Relaxed structures: HfSTe

Sheets with different numbers of (0001) layers were taken from layered HfSTe, stacked as in the bulk. Indices refer to the conventional cell of the ordered crystal (P3m1). Each sheet stands free in vacuum, and its atoms and in-plane lattice relaxed.

A sheet of HfSTe (P3m1), 1 layer, relaxed in PBE+D3(BJ) (VASP):
3
Lattice="3.755 0 0 -1.8775 3.2519 0 0 0 16.2337" pbc="T T F"
S 0 2.168 6.51
Hf 0 0 7.817
Te 1.877 1.084 9.73

A sheet of HfSTe (P3m1), 4 layers, relaxed in PBE+D3(BJ) (VASP):
12
Lattice="3.7401 0 0 -1.8701 3.2391 0 0 0 34.9583" pbc="T T F"
S 0 2.159 6.482
Hf 0 0 7.798
Te 1.87 1.08 9.712
S 0 2.159 12.741
Hf 0 0 14.061
Te 1.87 1.08 15.97
S 0 2.159 18.989
Hf 0 0 20.309
Te 1.87 1.08 22.218
S 0 2.159 25.248
Hf 0 0 26.565
Te 1.87 1.08 28.481
